Tetragonal Ru3PtTiSi5 from first principles

Ru3PtTiSi5 was modelled from Co3PtNiSi5 (P4mm; itself made from CoSi by substitution) by replacing Co by Ru, then replacing Ni by Ti.

The DFT code relaxed the cell in PBE, with the DFT code's soft PAW datasets, plane waves to 420 eV, Gaussian smearing of 0.1 eV. A copy was also relaxed with the machine-learned potential MACE-MPA-0 and r2SCAN.

Computing times, on virtual CPUs of a shared Intel Xeon (Granite Rapids) server
Method | k-points | One run
PBE | 10×10×2 | 91 s on 1 CPU
r2SCAN | 10×10×2 | 65 s on 1 CPU
MACE-MPA-0 | n/a | under 1 s on 1 CPU
One run is the wall time to compute the 10-atom cell from scratch, at fixed geometry with those k-points, plus any analysis of its bands, orbitals and charges, which differs between methods.

A machine-learned potential finds that this structure, once disturbed, distorts and gains at least 37 meV per atom. The density of states is a broadened average over interpolated bands, and can be 20% or more from the value at the Fermi level itself.

Property | PBE | MACE-MPA-0 | r2SCAN
Formation energy (eV/atom) | −0.513 | −0.514 | −0.515
Volume per atom (Å³) | 13.47 | 13.25 | 13.19
Density of states at E_F (states/eV per atom) | 0.30 | n/a | 0.24

It has no band gap in PBE, and the states at the Fermi level are mainly Ti d, Ru d and Si p. With 14×14×3 k-points in place of 10×10×2, PBE gives a density of states at E_F of 0.33 states/eV per atom.

At 0 K, MACE-MPA-0 finds a vibration that is very soft or unstable.

data_Ru3PtTiSi5
_symmetry_space_group_name_H-M 'P4mm'
_symmetry_Int_Tables_number 99
_cell_length_a 2.936
_cell_length_b 2.936
_cell_length_c 15.627
_cell_angle_alpha 90
_cell_angle_beta 90
_cell_angle_gamma 90
loop_
_atom_site_label
_atom_site_fract_x
_atom_site_fract_y
_atom_site_fract_z
Si1 0.5 0.5 0.0942
Si2 0.5 0.5 0.2825
Si3 0.5 0.5 0.4923
Si4 0.5 0.5 0.7201
Si5 0.5 0.5 0.9065
Ru1 0 0 0.0031
Ru2 0 0 0.1915
Ru3 0 0 0.8141
Ti1 0 0 0.6097
Pt1 0 0 0.3859